Relaxed structures: Ta2O5

One point defect at a time was put into Ta2O5: O vacancy (site 1 of 3); H interstitial. The perfect cell has 28 atoms. Its lattice was held, and the atoms relaxed.

A neutral O vacancy (site 1 of 3) in Ta2O5 (Cmmm), 28-atom cell, relaxed in PBEsol (VASP):
27
Lattice="0 0 7.7308 1.9228 -6.5083 -3.8654 7.691 0 -3.8654" pbc="T T T"
O 5.626 -6.486 -3.865
Ta 5.746 -4.578 -3.865
O 7.693 -4.117 -3.865
O 5.764 -2.411 -3.865
Ta 7.695 -1.903 -3.865
O 2.044 -4.582 -1.945
O 5.652 -4.531 -1.945
O 7.707 -1.986 -1.932
O 3.845 -1.938 -1.936
O 5.83 -6.485 0
Ta 1.929 -4.607 0
Ta 5.755 -4.599 0
O 3.842 -4.077 0
O 7.689 -4.103 0
O 1.922 -2.434 0
O 5.762 -2.374 0
Ta 3.827 -1.879 0
Ta 7.69 -1.917 0
O 0.096 -0.007 0
O 7.66 -0.01 0
O 2.044 -4.582 1.945
O 5.652 -4.531 1.945
O 7.707 -1.986 1.932
O 3.845 -1.938 1.936
Ta 1.934 -4.598 3.865
O 1.946 -2.441 3.865
Ta 3.846 -1.918 3.865

A neutral H interstitial in Ta2O5 (Cmmm), 28-atom cell, relaxed in PBEsol (VASP):
29
Lattice="0 0 7.7308 1.9228 -6.5083 -3.8654 7.691 0 -3.8654" pbc="T T T"
Ta 5.726 -4.65 -3.851
O 7.656 -4.162 -3.882
O 5.732 -2.451 -3.879
O 3.828 -4.144 -3.751
Ta 7.664 -1.949 -3.82
O 7.683 -0.065 -3.707
O 1.923 -4.594 -1.866
O 5.984 -4.281 -1.866
H 6.611 -3.44 -1.866
O 7.51 -2.208 -1.866
O 3.844 -1.859 -1.866
O 3.828 -4.144 0.018
O 7.683 -0.065 -0.026
Ta 1.889 -4.655 0.055
Ta 5.726 -4.65 0.119
O 7.656 -4.162 0.15
O 1.888 -2.462 0.084
O 5.732 -2.451 0.147
Ta 3.809 -1.939 0.079
Ta 7.664 -1.949 0.088
O 3.768 -0.009 0.212
O 1.878 -4.684 1.999
O 5.701 -4.721 1.999
O 3.78 -2.028 1.999
O 7.687 -1.921 1.999
O 3.768 -0.009 3.787
Ta 1.889 -4.655 3.944
O 1.888 -2.462 3.915
Ta 3.809 -1.939 3.92
